Computed properties of Rh3Mg2In (P-3m1)

This crystal was modelled from RhIn (Pm-3m) by replacing 66.7% of the In by Mg in an ordered pattern.

PBEsol: plane-wave DFT (VASP), gave the structure
r2SCAN: meta-GGA DFT (VASP), relaxed for itself
MS1: meta-GGA DFT (VASP), relaxed for itself

Computing times, on virtual CPUs of a shared Intel Xeon server
Method | k-points | One run
PBEsol (VASP) | 10×10×7 | not given
r2SCAN (VASP) | 10×10×7 | not given
MS1 (VASP) | 10×10×7 | not given
PBEsol+DMFT (w2dynamics) | 12×12×8 | 7.6 min on 8 CPUs
One run is the wall time to compute the 6-atom cell from scratch, at fixed geometry with those k-points, plus any analysis of its bands, orbitals and charges, which differs between methods. DMFT's k-points and times are for primitive cells, which can have fewer atoms, and one run covers its bands and all the iterations of its loop.

The thermal expansion is from quasi-harmonic theory to first order, for the perfect crystal. Against 85 measured crystals, PBEsol's mean coefficient was typically 8% off in insulators and 12% in metals, mostly too low, and one time in ten a quarter off or more. The phonons were computed in supercells, with k-meshes of their own and a smearing of 0.3 eV. The heat capacity is that of harmonic phonons and any free electrons at the static lattice, with the work of expansion. Against 97 measured crystals, PBEsol's heat capacity was typically 1.5% off, and one time in ten 5% or more. MS1 is a meta-GGA “made simple”, with one fitted parameter.

Method | Formation energy (eV/atom) | Volume per atom (Å³) | Mean linear thermal expansion coefficient at 300 K (10⁻⁶/K) | Heat capacity at constant pressure at 300 K (J/(K·mol of atoms))
PBEsol | −0.480 | 15.17 | 10.5 | 23.8
r2SCAN | −0.568 | 15.34 | n/a | n/a
MS1 | −0.540 | 15.28 | n/a | n/a

It has no band gap in PBEsol, and the states at the Fermi level are mainly Rh d. Dynamical mean-field theory (PBEsol+DMFT in w2dynamics; U = 4.5 eV and J = 0.67 eV on Rh d) describes the paramagnet at 600 K. Such results depend on U and J. The paramagnet is a Fermi liquid. It has a mass enhancement of 1.1 and no large unscreened d moment.

At 0 K, PBEsol finds no imaginary vibration at the zone centre. Its PBEsol energy of mixing from RhIn and RhMg in the Pm-3m structure is −81 meV/atom.

data_Rh3Mg2In
_symmetry_space_group_name_H-M 'P-3m1'
_symmetry_Int_Tables_number 164
_cell_length_a 4.415
_cell_length_b 4.415
_cell_length_c 5.391
_cell_angle_alpha 90
_cell_angle_beta 90
_cell_angle_gamma 120
loop_
_atom_site_label
_atom_site_fract_x
_atom_site_fract_y
_atom_site_fract_z
Rh1 0.3333 0.6667 0.3337
Rh2 0 0 0
Mg1 0.6667 0.3333 0.161
In1 0 0 0.5